Relaxed structures: Si3N4

Biaxial strain was applied to Si3N4 in the (10-10) plane. Positive strain is tensile. The atoms and the rest of the lattice relaxed, so that the only stress is the imposed one.

Si3N4 (P63/m), -0.5% biaxial strain in the (10-10) plane, relaxed in PBEsol (GPAW):
{"group": "P2_1/m", "cell": {"a": 7.61, "b": 2.904, "c": 7.66, "beta": 119.78}, "sites": [["N", "2e", 0.0282, 0.25, 0.6988], ["N", "2e", 0.3025, 0.25, 0.3317], ["N", "2e", 0.3286, 0.75, 0.0288], ["N", "2e", 0.3337, 0.75, 0.6676], ["Si", "2e", 0.1731, 0.75, 0.7677], ["Si", "2e", 0.2344, 0.75, 0.4085], ["Si", "2e", 0.4059, 0.25, 0.1734]]}

Si3N4 (P63/m), +0.5% biaxial strain in the (10-10) plane, relaxed in PBEsol (GPAW):
{"group": "P2_1/m", "cell": {"a": 7.636, "b": 2.934, "c": 7.636, "beta": 119.56}, "sites": [["N", "2e", 0.0295, 0.25, 0.7012], ["N", "2e", 0.3013, 0.25, 0.3313], ["N", "2e", 0.3305, 0.75, 0.0304], ["N", "2e", 0.3328, 0.75, 0.667], ["Si", "2e", 0.1733, 0.75, 0.769], ["Si", "2e", 0.2328, 0.75, 0.4069], ["Si", "2e", 0.4073, 0.25, 0.1743]]}

Si3N4 (P63/m), +1% biaxial strain in the (10-10) plane, relaxed in PBEsol (GPAW):
{"group": "P2_1/m", "cell": {"a": 7.623, "b": 2.948, "c": 7.624, "beta": 119.12}, "sites": [["N", "2e", 0.0296, 0.25, 0.7029], ["N", "2e", 0.3019, 0.25, 0.3325], ["N", "2e", 0.3311, 0.75, 0.0315], ["N", "2e", 0.3324, 0.75, 0.6674], ["Si", "2e", 0.173, 0.75, 0.7707], ["Si", "2e", 0.2329, 0.75, 0.4074], ["Si", "2e", 0.4082, 0.25, 0.1748]]}

Si3N4 (P63/m), +1% biaxial strain in the (10-10) plane, other dimensions held, relaxed in PBEsol (GPAW):
{"group": "P2_1/m", "cell": {"a": 7.667, "b": 2.948, "c": 7.667, "beta": 119.51}, "sites": [["N", "2e", 0.0303, 0.25, 0.7019], ["N", "2e", 0.3007, 0.25, 0.3316], ["N", "2e", 0.3308, 0.75, 0.0313], ["N", "2e", 0.3328, 0.75, 0.6671], ["Si", "2e", 0.1741, 0.75, 0.77], ["Si", "2e", 0.232, 0.75, 0.4069], ["Si", "2e", 0.4074, 0.25, 0.1751]]}
